Computed properties of TiNbRuAl (P4mm)

This crystal was modelled from TiTaRuAl (P4mm; itself made from TaRu by substitution) by replacing Ta by Nb.

How was it computed?
Structure relaxed by PBEsol in the program VASP. Relaxed separately: the machine-learned potential PET-OMat-S.

Computing times, on virtual CPUs of a shared server
Method | k-points | One run
PBEsol (VASP) | 12×12×5 | 1.9 min on 1 CPU
r2SCAN+rVV10 (VASP) | 12×12×5 | 4.5 min on 1 CPU
PET-OMat-S | n/a | under 1 s on 1 CPU
One run is the wall time to compute the 4-atom cell from scratch, at fixed geometry with those k-points, plus any analysis of its bands, orbitals and charges, which differs between methods.

The plasma energy is the unscreened one, from the bands' slopes on the Fermi surface, which was sampled on a fine grid of its own, and not on the k-mesh. It is not the plasmon's energy, which is shifted by transitions between bands. Among metals that have been measured, Drude fits to optical data mostly come within 10% of such values for simple and noble metals. They are up to about 40% lower for transition metals and their compounds, and lower still for strongly correlated ones. The mean over directions is a root mean square, and can be far from the value in any one direction: here the values in the basal plane and along c differ by a factor of up to 2.2. The product ρλ of resistivity and mean free path follows from the Fermi surface alone, which was sampled on a fine grid of its own, and not on the k-mesh. It assumes one mean free path λ for all electrons, and gives neither ρ nor λ by itself. The smaller it is, the less resistivity a thin film's or wire's surfaces add. As a guide to real films it is rough: among metals that have been measured, fits to resistivity against thickness match it for some, and are larger for most, at times tenfold. The mean over directions is a harmonic one, and can be far from the value in any one direction: here the values in the basal plane and along c differ by a factor of up to 4.3.

Where are the atoms?
The crystal is tetragonal (P4mm). Its primitive cell in fractional coordinates:
a, b, c = 2.955, 2.955, 7.123 Å; α, β, γ = 90°, 90°, 90°
Al 0 0 0.5075
Ti 0.5 0.5 0.7751
Ru 0 0 0.9818
Nb 0.5 0.5 0.2356

What does the calculation predict?
Property | Method and value
Formation energy (eV/atom) | PBEsol gives −0.338, PET-OMat-S gives −0.343
Volume per atom (Å³) | PBEsol gives 15.55, PET-OMat-S gives 16.02
Drude plasma energy (mean over directions), in eV | PBEsol gives 4.16
Resistivity times mean free path, ρλ (mean over directions), in 10⁻¹⁶ Ω m² | PBEsol gives 8.8

It has no band gap in PBEsol, and the states at the Fermi level are mainly Ti d and Nb d.

What is known of its stability?
At 0 K, PBEsol finds no imaginary vibration at the zone centre.